Orthorhombic BaCu2HfTe4 from first principles

This crystal was modelled from BaCu2HfSe4 (I222) by replacing Se by Te.

Structure relaxed by r2SCAN in our DFT code. Also run on that structure: the hybrid HSE06 (our DFT code). Relaxed separately: PBEsol (our DFT code) and the machine-learned potential PET-OMAD-S.

Computing times, on virtual CPUs of a shared AMD EPYC server
Method | k-points | One run
r2SCAN (our DFT code) | 5×5×5 | 2.1 min on 1 CPU
PBEsol (our DFT code) | 5×5×5 | 62 s on 1 CPU
rMS-RPBEl (VASP) | 5×5×5 | not given
SCAN (GPAW) | 5×5×5 | not given
DD-r2SCANH (VASP) | 3×3×3 | not given
HSE06 (our DFT code) | 3×3×3 | 53 s on 2 CPUs
PET-OMAD-S | n/a | under 1 s on 1 CPU
One run is the wall time to compute the 8-atom cell from scratch, at fixed geometry with those k-points, plus any analysis of its bands, orbitals and charges, which differs between methods. One run of DD-r2SCANH (VASP) leaves out the run for its permittivity.

A machine-learned potential finds that this structure, once disturbed, distorts and gains at least 59 meV per atom. Spin-orbit coupling is left out of the properties listed below, though the crystal holds Te.

The crystal is orthorhombic, I222 (No. 23), with a = 6.908 Å, b = 8.518 Å, c = 9.104 Å. Its sites are Cu 4j (0, 1/2, 0.133); Te 8k (0.227, 0.184, 0.323); Ba 2a (0, 0, 0); Hf 2c (0, 0, 1/2). Ba has 8 Te at 3.66 to 3.68 Å; Hf has 4 Te at 2.74 Å.

Property | r2SCAN | HSE06 | PBEsol | PET-OMAD-S
Band gap (eV) | 1.35 | 1.89 | 0.87 | n/a
Formation energy (eV/atom) | −0.778 | n/a | −0.577 | −0.566
Volume per atom (Å³) | 33.48 | n/a | 31.02 | 30.96
Harmonic-mean electron mass (m_e) | 0.497 | n/a | 0.406 | n/a
Harmonic-mean hole mass (m_e) | 0.55 | n/a | 0.41 | n/a
Mean electronic permittivity | 7.51 | n/a | n/a | n/a
Highest TO phonon at Γ (cm⁻¹) | 238 | n/a | 240 | 240

In r2SCAN the valence edge is mainly Te p and Cu d.

At 0 K, r2SCAN finds it unstable, with imaginary vibration at the zone centre (down to 45i cm⁻¹).